Relaxed structures: HfZr3O8

One point defect at a time was put into HfZr3O8: O vacancy (site 6 of 6); H interstitial. The perfect cell has 24 atoms. Its lattice was held, and the atoms relaxed.

A neutral O vacancy (site 6 of 6) in HfZr3O8 (Pmm2), 24-atom cell, relaxed in r2SCAN (VASP):
23
Lattice="3.593 0 5.2124 -3.593 0 5.2124 0 -7.1833 0" pbc="T T T"
O 0.022 -5.32 1.566
O 0.022 -1.864 1.566
Zr 1.797 -5.405 2.62
Zr 1.797 -1.778 2.62
O 1.797 -3.592 3.516
O -1.797 0 3.622
O -1.797 -3.592 3.699
O 1.797 0 3.68
O -0.013 -5.41 4.191
O -0.013 -1.774 4.191
Zr -3.533 -3.592 5.24
Zr -0.06 -3.592 5.24
Hf -0.006 0 5.195
O 1.797 -3.592 6.234
O -1.797 0 6.232
O 1.797 0 6.24
O -0.022 -5.32 6.778
O -0.022 -1.864 6.778
Zr 1.797 -5.371 7.809
Zr 1.797 -1.812 7.809
O 0.013 -5.41 9.403
O 0.013 -1.774 9.403
Hf 0.006 0 10.407

A neutral H interstitial in HfZr3O8 (Pmm2), 24-atom cell, relaxed in r2SCAN (VASP):
25
Lattice="3.593 0 5.2124 -3.593 0 5.2124 0 -7.1833 0" pbc="T T T"
O 0.03 -1.558 1.591
O 0.03 -4.979 1.771
H 0.03 -4.171 2.333
Zr -1.76 -1.98 2.592
Zr -1.857 -5.658 2.702
O -1.742 -3.769 3.571
O 1.802 -3.769 3.571
O -1.797 -0.209 3.73
O 1.857 -0.209 3.73
O 0.03 -5.579 4.21
O 0.03 -1.925 4.154
Zr 0.03 -3.76 5.191
Hf -3.563 -0.254 5.177
Hf 0.03 -0.19 5.212
O -1.78 -3.313 6.093
O 1.84 -3.313 6.093
O -1.809 -6.924 6.198
O 1.868 -6.924 6.198
O 0.03 -1.524 6.831
O 0.03 -5.125 6.887
Zr -1.774 -1.98 7.804
Zr -1.676 -5.658 7.914
O 0.03 -1.964 9.318
O 0.03 -5.567 9.448
Zr 0.03 -3.713 10.328

A neutral H interstitial in HfZr3O8 (Pmm2), 24-atom cell, relaxed in PBEsol (VASP):
25
Lattice="3.5787 0 5.164 -3.5787 0 5.164 0 -7.1555 0" pbc="T T T"
O 0.03 -1.566 1.559
O 0.03 -4.953 1.753
H 0.03 -4.135 2.328
Zr -1.75 -1.973 2.566
Zr -1.848 -5.636 2.679
O -1.733 -3.754 3.549
O 1.792 -3.754 3.549
O -1.787 -0.208 3.712
O 1.846 -0.208 3.712
O 0.03 -1.917 4.095
O 0.03 -5.554 4.157
Zr 0.03 -3.743 5.138
Hf -3.549 -0.257 5.122
Hf 0.03 -0.189 5.162
O -1.77 -3.3 6.041
O 1.83 -3.3 6.041
O -1.804 -6.901 6.155
O 1.863 -6.901 6.155
O 0.03 -5.105 6.816
O 0.03 -1.529 6.757
Zr -1.769 -1.973 7.73
Zr -1.671 -5.636 7.843
O 0.03 -1.959 9.208
O 0.03 -5.542 9.354
Zr 0.03 -3.696 10.233
